Relaxed structures: TaAs2

Films of TaAs2 with (100) faces were cut to different thicknesses. Each has the bulk's composition, and bare surfaces. The in-plane lattice was held at the bulk's, and all atoms relaxed.

The (100) surface of TaAs2 (C2/m), 4.1 Å film, relaxed in PBEsol (VASP):
6
Lattice="7.753 0 0 0 3.3731 0 0 0 15.5233" pbc="T T F"
As 0.819 1.687 6.1
As 4.541 0 6.827
Ta 7.374 0 7.707
Ta 2.693 1.687 7.816
As 5.526 1.687 8.696
As 1.494 0 9.423

The (100) surface of TaAs2 (C2/m), 12.2 Å film, relaxed in PBEsol (VASP):
18
Lattice="7.753 0 0 0 3.3731 0 0 0 23.6422" pbc="T T F"
As 1.093 1.687 6.53
As 4.333 0 6.784
Ta 6.989 0 7.125
Ta 3.09 1.687 8.479
As 5.713 1.687 8.626
As 1.052 0 9.012
As 3.606 0 10.532
As 6.635 1.687 10.958
Ta 1.544 1.687 11.069
Ta 5.397 0 12.573
As 0.306 0 12.684
As 3.335 1.687 13.11
As 5.889 1.687 14.63
As 1.228 0 15.016
Ta 3.851 0 15.164
Ta 7.705 1.687 16.517
As 2.609 1.687 16.858
As 5.848 0 17.112

The (100) surface of TaAs2 (C2/m), 16.2 Å film, relaxed in PBEsol (VASP):
24
Lattice="7.753 0 0 0 3.3731 0 0 0 27.7017" pbc="T T F"
As 1.059 1.687 6.505
As 4.308 0 6.751
Ta 6.973 0 7.138
Ta 3.076 1.687 8.467
As 5.695 1.687 8.647
As 1.04 0 9.02
As 3.6 0 10.524
As 6.624 1.687 10.945
Ta 1.538 1.687 11.068
Ta 5.412 0 12.58
As 0.314 0 12.704
As 3.344 1.687 13.077
As 5.911 1.687 14.624
As 1.189 0 14.997
Ta 3.843 0 15.122
Ta 7.717 1.687 16.633
As 2.631 1.687 16.757
As 5.655 0 17.178
As 0.463 0 18.682
As 3.56 1.687 19.055
Ta 6.179 1.687 19.235
Ta 2.282 0 20.564
As 4.948 0 20.951
As 0.444 1.687 21.197
